Computed properties of HfZr2O6 (C2)

This crystal was modelled from HfTi2O6 (C2; itself made from TiO2 by substitution) by replacing Ti by Zr.

How was it computed?
PBE: plane-wave DFT (VASP), gave the structure

Computing times, on virtual CPUs of a shared server
Method | k-points | One run
PBE (VASP) | 7×7×5 | 6.4 min on 2 CPUs
One run is the wall time to compute the 9-atom cell from scratch, at fixed geometry with those k-points, plus any analysis of its bands, orbitals and charges, which differs between methods.

What does the calculation predict?
Property | PBE
Band gap (eV) | 4.59
Formation energy (eV/atom) | −3.240
Volume per atom (Å³) | 25.37
Harmonic-mean electron mass (m_e) | 0.635

In PBE the gap is indirect; the valence edge is mainly O p; the conduction edge is mainly O s and Zr s. The machine-learned potential MACE-MPA-0 has no result, as it relaxes the crystal to another structure.

What is known of its stability?
At 0 K, local-orbital revPBE in the program SIESTA finds no imaginary vibration at the zone centre.

Where are the atoms?
The crystal is monoclinic (C2). Its primitive cell in extended XYZ format, in Å:
9
Lattice="5.3717 -3.1139 -0.0057 5.3717 3.1139 -0.0057 -0.0066 0 6.8253" pbc="T T T"
O 6.485 -1.076 1.154
O 2.301 -0.049 3.368
O 6.546 1.125 5.72
O 4.252 -1.076 5.659
O 8.436 -0.049 3.445
O 4.19 1.125 1.094
Zr 8.072 1.543 4.546
Zr 2.665 1.543 2.268
Hf 5.372 0.028 -0.006

Hf has 4 O at 1.95 Å; Zr has 4 O at 1.97 Å.